Relaxed structures: Si2CGe

In Si2CGe, one C atom in 8 was replaced by B, N or P. All runs used one cell of 32 atoms, in which the atoms and the lattice relaxed.

B substituting for C in Si2CGe (P-4m2), 1 in 8, relaxed in PBEsol (Quantum ESPRESSO):
{"group": "I-42m", "cell": {"a": 9.657, "c": 10.321}, "sites": [["B", "2b", 0, 0, 0.5], ["C", "2a", 0, 0, 0], ["C", "4c", 0, 0.5, 0], ["C", "8i", 0.2463, 0.2463, 0.0007], ["Ge", "16j", 0.0013, 0.2516, 0.7503], ["Si", "8i", 0.1234, 0.1234, 0.0983], ["Si", "8i", 0.1296, 0.1296, 0.5982], ["Si", "16j", 0.1244, 0.3752, 0.904]]}

N substituting for C in Si2CGe (P-4m2), 1 in 8, relaxed in PBEsol (Quantum ESPRESSO):
{"group": "I-42m", "cell": {"a": 9.763, "c": 10.016}, "sites": [["C", "2a", 0, 0, 0], ["C", "4c", 0, 0.5, 0], ["C", "8i", 0.2486, 0.2486, 0.9992], ["Ge", "16j", 0.0008, 0.2486, 0.2519], ["N", "2b", 0, 0, 0.5], ["Si", "8i", 0.1241, 0.1241, 0.0979], ["Si", "8i", 0.1268, 0.1268, 0.5952], ["Si", "16j", 0.1244, 0.3738, 0.9013]]}

P substituting for C in Si2CGe (P-4m2), 1 in 8, relaxed in PBEsol (Quantum ESPRESSO):
{"group": "I-42m", "cell": {"a": 9.922, "c": 10.067}, "sites": [["C", "2a", 0, 0, 0], ["C", "4c", 0, 0.5, 0], ["C", "8i", 0.2407, 0.2407, 0.0006], ["Ge", "16j", 0.0026, 0.2542, 0.2495], ["P", "2b", 0, 0, 0.5], ["Si", "8i", 0.1199, 0.1199, 0.1004], ["Si", "8i", 0.1468, 0.1468, 0.6124], ["Si", "16j", 0.122, 0.3749, 0.9036]]}

P substituting for C in Si2CGe (P-4m2), 1 in 8, relaxed in r2SCAN (VASP):
{"group": "I-42m", "cell": {"a": 9.95, "c": 10.082}, "sites": [["C", "2a", 0, 0, 0], ["C", "4c", 0, 0.5, 0], ["C", "8i", 0.2415, 0.2415, 0.001], ["Ge", "16j", 0.0019, 0.2538, 0.2491], ["P", "2b", 0, 0, 0.5], ["Si", "8i", 0.1201, 0.1201, 0.1013], ["Si", "8i", 0.1461, 0.1461, 0.613], ["Si", "16j", 0.1222, 0.3754, 0.9021]]}
